Relaxed structures: InFeO3

One point defect at a time was put into InFeO3: O vacancy (4-fold site); Fe vacancy; In vacancy. The perfect cell has 30 atoms. Its lattice was held, and the atoms relaxed.

InFeO3 (P63/mmc), spin-polarized, relaxed in PBEsol (VASP):
{"group": "P6_3/mmc", "cell": {"a": 3.306, "c": 11.81}, "sites": [["Fe", "2c", "1/3", "2/3", 0.25], ["In", "2a", 0, 0, 0], ["O", "2b", 0, 0, 0.25], ["O", "4f", "1/3", "2/3", 0.0887]]}

A neutral Fe vacancy in InFeO3 (P63/mmc), 30-atom cell, spin-polarized, relaxed in PBEsol (VASP):
{"group": "P-62m", "cell": {"a": 5.727, "c": 11.81}, "sites": [["Fe", "2c", "1/3", "2/3", 0], ["Fe", "3g", 0, 0.6525, 0.5], ["In", "6i", 0, 0.3279, 0.2466], ["O", "2e", 0, 0, 0.1712], ["O", "3f", 0, 0.4038, 0], ["O", "3g", 0, 0.322, 0.5], ["O", "4h", "1/3", "2/3", 0.1634], ["O", "6i", 0, 0.6535, 0.3433]]}

A neutral In vacancy in InFeO3 (P63/mmc), 30-atom cell, spin-polarized, relaxed in PBEsol (VASP):
{"group": "P-31m", "cell": {"a": 5.727, "c": 11.81}, "sites": [["Fe", "6k", 0, 0.3357, 0.7474], ["In", "1a", 0, 0, 0], ["In", "2c", "1/3", "2/3", 0], ["In", "2d", "1/3", "2/3", 0.5], ["O", "2e", 0, 0, 0.2513], ["O", "4h", "1/3", "2/3", 0.2421], ["O", "6k", 0, 0.3315, 0.9108], ["O", "6k", 0, 0.3654, 0.5983]]}
